Ca3HfGeO7 (I4mm)

Ca3HfGeO7 was built from Sr3HfTiO7 (I4mm; itself made from Sr3Ti2O7 by substitution) by replacing Ti by Ge, then replacing Sr by Ca.

r2SCAN: meta-GGA DFT (VASP), gave the structure
HSE06: hybrid DFT (VASP), at the r2SCAN geometry
PBEsol: plane-wave DFT (Quantum ESPRESSO), relaxed for itself

Computing times, on virtual CPUs of a shared Intel Xeon server
Method | k-points | One run
r2SCAN (VASP) | 6×6×6 | not given
PBEsol (Quantum ESPRESSO) | 6×6×6 | 3.1 min on 8 CPUs
SCAN (VASP) | 6×6×6 | not given
HSE06 (VASP) | 3×3×3 | not given
One run is the wall time to compute the 12-atom cell from scratch, at fixed geometry with those k-points, plus any analysis of its bands, orbitals and charges, which differs between methods.

A machine-learned potential finds that this structure, once disturbed, distorts and gains at least 79 meV per atom.

The crystal is tetragonal (I4mm). Its primitive cell in POSCAR format:
Ca3HfGeO7
1.0
0.7463 -2.6933 2.7948
-0.7463 2.6933 2.7948
-8.6126 -5.2868 0
O Ge Ca Hf
7 1 3 1
Direct
0.4016 0.0984 0.1968
0.8049 0.1951 0.3902
0.9922 0.0078 0.0155
0.0988 0.4012 0.8024
0.5988 0.9012 0.8024
0.9016 0.5984 0.1968
0.205 0.795 0.5899
0.8986 0.1014 0.2028
0.3191 0.6809 0.3619
0.4901 0.5099 0.0198
0.6898 0.3102 0.6205
0.0995 0.9005 0.801

At 0 K, the machine-learned potential MACE-MPA-0 finds it unstable, with imaginary vibration at the zone centre (down to 100i cm⁻¹).

Property | r2SCAN | HSE06 | PBEsol
Band gap (eV) | 3.59 | 4.62 | 2.93
Formation energy (eV/atom) | −3.052 | n/a | −2.849
Volume per atom (Å³) | 12.64 | n/a | 12.61
Harmonic-mean electron mass (m_e) | 0.540 | n/a | n/a
Harmonic-mean hole mass (m_e) | 1.34 | n/a | n/a

In r2SCAN the gap is indirect; the valence edge is mainly O p; the conduction edge is mainly Ge s and O p.